Computed properties of Nb14PtSn (Cmmm)

The starting structure is a calculated one from the Alexandria database (agm005808067).

r2SCAN: meta-GGA DFT (our DFT code), gave the structure
PBEsol: plane-wave DFT (our DFT code), relaxed for itself
PET-OMAD-S: machine-learned potential, relaxed for itself
HSE06: hybrid DFT (our DFT code), relaxed for itself

Computing times, on virtual CPUs of a shared AMD EPYC server
Method | k-points | One run
r2SCAN (our DFT code) | 5×5×3 | 86 s on 1 CPU
r2SCAN (VASP) | 5×5×3 | not given
PBEsol (our DFT code) | 5×5×3 | 54 s on 1 CPU
r2SCAN-L (VASP) | 5×5×3 | not given
r2SCAN+rVV10 (our DFT code) | 5×5×3 | 68 s on 1 CPU
HSE06 (our DFT code) | 5×5×3 | 72 s on 6 CPUs
PET-OMAD-S | n/a | under 1 s on 1 CPU
One run is the wall time to compute the 16-atom cell from scratch, at fixed geometry with those k-points, plus any analysis of its bands, orbitals and charges, which differs between methods.

HSE06 tends to make a metal's bands too wide and its moments too large, so a GGA is often nearer to measurement. The density of states is a broadened average over interpolated bands, and can be 20% or more from the value at the Fermi level itself. The k-mesh alone can make changes of about 3% in the density of states, so its trend here is hardly resolved.

Orthorhombic, Cmmm (No. 65), with a = 6.863 Å, b = 9.233 Å, c = 9.094 Å
Nb 2a (0, 0, 0), 2b (0, 1/2, 0), 4e (1/4, 1/4, 0), 4f (1/4, 1/4, 1/2), 8n (0, 0.246, 0.256), 8o (0.260, 0, 0.247)
Sn 2d (0, 0, 1/2)
Pt 2c (0, 1/2, 1/2)

Method | Formation energy (eV/atom) | Bulk modulus (GPa) | Density of states within 0.4 eV of E_F (states/eV per atom) | Shear modulus (GPa)
r2SCAN | −0.134 | n/a | 0.98 | n/a
PBEsol | −0.124 | 188 | 1.00 | 52
PET-OMAD-S | −0.118 | 160 | n/a | 44
HSE06 | −0.157 | n/a | 0.81 | n/a

At 0 K, PBEsol finds no imaginary vibration at the zone centre.